Relaxed structures: Cd2ZnSeTe2

In Cd2ZnSeTe2, one Se atom in 6 was replaced by P, As or Br. All runs used one cell of 36 atoms, in which the atoms and the lattice relaxed.

Cd2ZnSeTe2 (Cm), relaxed in r2SCAN:
{"group": "Cm", "cell": {"a": 7.637, "b": 13.369, "c": 7.194, "beta": 90.0}, "sites": [["Cd", "4b", 0.1776, 0.1566, 0.9994], ["Cd", "4b", 0.3224, 0.3434, 0.4994], ["Se", "2a", 0.1444, 0.5, 0.3677], ["Se", "2a", 0.3556, 0, 0.8677], ["Te", "4b", 0.1797, 0.1562, 0.3931], ["Te", "4b", 0.3203, 0.3438, 0.8931], ["Zn", "2a", 0.1442, 0.5, 0.022], ["Zn", "2a", 0.3558, 0, 0.522]]}

Cd2ZnSeTe2 (Cm), relaxed in PBEsol:
{"group": "Cm", "cell": {"a": 7.571, "b": 13.229, "c": 7.133, "beta": 90.01}, "sites": [["Cd", "4b", 0.1774, 0.1568, 0.9995], ["Cd", "4b", 0.3226, 0.3432, 0.4995], ["Se", "2a", 0.1449, 0.5, 0.3682], ["Se", "2a", 0.3551, 0, 0.8682], ["Te", "4b", 0.1791, 0.1564, 0.3927], ["Te", "4b", 0.3209, 0.3436, 0.8926], ["Zn", "2a", 0.1445, 0.5, 0.0222], ["Zn", "2a", 0.3555, 0, 0.5222]]}

P substituting for Se in Cd2ZnSeTe2 (Cm), 1 in 6, relaxed in r2SCAN:
36
Lattice="0 -7.6282 -7.1905 -6.6433 3.8101 -7.1863 6.6433 3.8101 -7.1863" pbc="T T T"
Se 0 2.715 -18.929
Te -2.081 -1.362 -18.731
Te 2.081 -1.362 -18.731
Se 0 -2.719 -15.335
Se 0 4.91 -15.323
Te -4.587 -2.448 -15.138
Te 4.587 -2.448 -15.138
Te -2.093 1.383 -15.134
Te 2.093 1.383 -15.134
Cd -2.089 -1.35 -14.394
Cd 2.089 -1.35 -14.394
Zn 0 2.714 -14.203
Se 0 -4.896 -11.747
Se 0 2.706 -11.725
Te -2.048 -1.383 -11.565
Te 2.048 -1.383 -11.565
Te -4.566 2.448 -11.573
Te 4.566 2.448 -11.573
Cd -4.552 -2.437 -10.778
Cd 4.552 -2.437 -10.778
Cd -2.091 1.33 -10.776
Cd 2.091 1.33 -10.776
Zn 0 4.913 -10.626
Zn 0 -2.75 -10.47
P 0 -2.744 -8.157
Te -2.079 1.338 -7.949
Te 2.079 1.338 -7.949
Cd -1.942 -1.438 -7.243
Cd 1.942 -1.438 -7.243
Cd -4.556 2.459 -7.182
Cd 4.556 2.459 -7.182
Zn 0 -4.779 -7.065
Zn 0 2.701 -7.039
Cd -2.063 1.353 -3.59
Cd 2.063 1.353 -3.59
Zn 0 -2.709 -3.438

P substituting for Se in Cd2ZnSeTe2 (Cm), 1 in 6, relaxed in PBEsol:
36
Lattice="0 -7.5642 -7.1233 -6.5737 3.7788 -7.1197 6.5737 3.7788 -7.1197" pbc="T T T"
Se 0 2.688 -18.75
Te -2.063 -1.345 -18.557
Te 2.063 -1.345 -18.557
Se 0 -2.69 -15.188
Se 0 4.873 -15.178
Te -4.541 -2.432 -14.998
Te 4.541 -2.432 -14.998
Te -2.075 1.369 -14.995
Te 2.075 1.369 -14.995
Cd -2.073 -1.336 -14.263
Cd 2.073 -1.336 -14.263
Zn 0 2.69 -14.072
Se 0 -4.857 -11.634
Se 0 2.679 -11.611
Te -2.025 -1.367 -11.461
Te 2.025 -1.367 -11.461
Te -4.516 2.433 -11.471
Te 4.516 2.433 -11.471
Cd -4.501 -2.417 -10.676
Cd 4.501 -2.417 -10.676
Cd -2.074 1.318 -10.675
Cd 2.074 1.318 -10.675
Zn 0 4.873 -10.527
Zn 0 -2.722 -10.377
P 0 -2.715 -8.076
Te -2.061 1.32 -7.876
Te 2.061 1.32 -7.876
Cd -1.926 -1.423 -7.176
Cd 1.926 -1.423 -7.176
Cd -4.505 2.44 -7.115
Cd 4.505 2.44 -7.115
Zn 0 -4.741 -6.998
Zn 0 2.677 -6.975
Cd -2.043 1.34 -3.555
Cd 2.043 1.34 -3.555
Zn 0 -2.684 -3.407

As substituting for Se in Cd2ZnSeTe2 (Cm), 1 in 6, relaxed in r2SCAN:
36
Lattice="0 -7.6476 -7.2275 -6.632 3.8199 -7.2233 6.632 3.8199 -7.2233" pbc="T T T"
Se 0 2.712 -18.993
Te -2.08 -1.365 -18.833
Te 2.08 -1.365 -18.833
Se 0 -2.724 -15.424
Se 0 4.912 -15.398
Te -4.579 -2.467 -15.224
Te 4.579 -2.467 -15.224
Te -2.087 1.379 -15.216
Te 2.087 1.379 -15.216
Cd -2.089 -1.357 -14.474
Cd 2.089 -1.357 -14.474
Zn 0 2.72 -14.271
Se 0 -4.92 -11.837
Se 0 2.721 -11.791
Te -2.055 -1.375 -11.646
Te 2.055 -1.375 -11.646
Te -4.559 2.461 -11.61
Te 4.559 2.461 -11.61
Cd -4.536 -2.454 -10.823
Cd 4.536 -2.454 -10.823
Cd -2.082 1.334 -10.837
Cd 2.082 1.334 -10.837
Zn 0 4.927 -10.681
Zn 0 -2.754 -10.616
As 0 -2.772 -8.216
Te -2.077 1.354 -8.007
Te 2.077 1.354 -8.007
Cd -1.975 -1.389 -7.231
Cd 1.975 -1.389 -7.231
Cd -4.553 2.463 -7.213
Cd 4.553 2.463 -7.213
Zn 0 2.714 -7.088
Zn 0 -4.861 -7.037
Cd -2.056 1.363 -3.606
Cd 2.056 1.363 -3.606
Zn 0 -2.719 -3.444

As substituting for Se in Cd2ZnSeTe2 (Cm), 1 in 6, relaxed in PBEsol:
36
Lattice="0 -7.5701 -7.1716 -6.567 3.7806 -7.1669 6.567 3.7806 -7.1669" pbc="T T T"
Se 0 2.678 -18.836
Te -2.062 -1.349 -18.692
Te 2.062 -1.349 -18.692
Se 0 -2.692 -15.304
Se 0 4.87 -15.273
Te -4.538 -2.437 -15.111
Te 4.538 -2.437 -15.111
Te -2.069 1.365 -15.099
Te 2.069 1.365 -15.099
Cd -2.071 -1.341 -14.362
Cd 2.071 -1.341 -14.362
Zn 0 2.69 -14.156
Se 0 -4.875 -11.747
Se 0 2.686 -11.696
Te -2.034 -1.361 -11.562
Te 2.034 -1.361 -11.562
Te -4.513 2.438 -11.526
Te 4.513 2.438 -11.526
Cd -2.064 1.317 -10.75
Cd 2.064 1.317 -10.75
Cd -4.485 -2.431 -10.733
Cd 4.485 -2.431 -10.733
Zn 0 4.878 -10.597
Zn 0 -2.727 -10.538
As 0 -2.74 -8.152
Te -2.06 1.333 -7.949
Te 2.06 1.333 -7.949
Cd -1.963 -1.381 -7.173
Cd 1.963 -1.381 -7.173
Cd -4.503 2.443 -7.156
Cd 4.503 2.443 -7.156
Zn 0 -4.815 -6.965
Zn 0 2.682 -7.036
Cd -2.038 1.348 -3.577
Cd 2.038 1.348 -3.577
Zn 0 -2.687 -3.41

Br substituting for Se in Cd2ZnSeTe2 (Cm), 1 in 6, relaxed in r2SCAN:
36
Lattice="0 -7.6702 -7.1777 -6.7734 3.8362 -7.1787 6.7734 3.8362 -7.1787" pbc="T T T"
Se 0 2.709 -18.849
Te -2.105 -1.398 -18.708
Te 2.105 -1.398 -18.708
Se 0 -2.711 -15.278
Se 0 4.958 -15.298
Te -4.646 -2.447 -15.117
Te 4.646 -2.447 -15.117
Te -2.069 1.361 -15.107
Te 2.069 1.361 -15.107
Cd -2.123 -1.376 -14.341
Cd 2.123 -1.376 -14.341
Zn 0 2.747 -14.203
Se 0 -4.987 -11.718
Se 0 2.74 -11.712
Te -2.145 -1.361 -11.497
Te 2.145 -1.361 -11.497
Te -4.675 2.449 -11.518
Te 4.675 2.449 -11.518
Zn 0 -2.706 -10.91
Cd -4.656 -2.505 -10.767
Cd 4.656 -2.505 -10.767
Cd -2.125 1.407 -10.799
Cd 2.125 1.407 -10.799
Zn 0 4.946 -10.597
Br 0 -2.757 -8.13
Te -2.107 1.428 -7.955
Te 2.107 1.428 -7.955
Cd -2.28 -1.273 -7.162
Cd 2.28 -1.273 -7.162
Cd -4.647 2.471 -7.199
Cd 4.647 2.471 -7.199
Zn 0 2.736 -7.03
Zn 0 -5.146 -6.932
Cd -2.145 1.363 -3.61
Cd 2.145 1.363 -3.61
Zn 0 -2.73 -3.427

Br substituting for Se in Cd2ZnSeTe2 (Cm), 1 in 6, relaxed in PBEsol:
36
Lattice="0 -7.6441 -7.1119 -6.6769 3.8268 -7.1168 6.6769 3.8268 -7.1168" pbc="T T T"
Se 0 2.71 -18.682
Te -2.08 -1.38 -18.542
Te 2.08 -1.38 -18.542
Se 0 4.942 -15.161
Se 0 -2.699 -15.133
Te -4.562 -2.449 -14.994
Te 4.562 -2.449 -14.994
Te -2.06 1.35 -14.984
Te 2.06 1.35 -14.984
Cd -2.09 -1.354 -14.199
Cd 2.09 -1.354 -14.199
Zn 0 2.735 -14.083
Se 0 -4.967 -11.602
Se 0 2.742 -11.608
Te -2.13 -1.34 -11.385
Te 2.13 -1.34 -11.385
Te -4.601 2.452 -11.414
Te 4.601 2.452 -11.414
Zn 0 -2.692 -10.805
Cd -4.596 -2.506 -10.683
Cd 4.596 -2.506 -10.683
Cd -2.089 1.396 -10.715
Cd 2.089 1.396 -10.715
Zn 0 4.936 -10.504
Br 0 -2.742 -8.049
Te -2.086 1.418 -7.894
Te 2.086 1.418 -7.894
Cd -2.237 -1.247 -7.088
Cd 2.237 -1.247 -7.088
Cd -4.586 2.477 -7.13
Cd 4.586 2.477 -7.13
Zn 0 2.731 -6.962
Zn 0 -5.126 -6.881
Cd -2.113 1.349 -3.59
Cd 2.113 1.349 -3.59
Zn 0 -2.724 -3.399
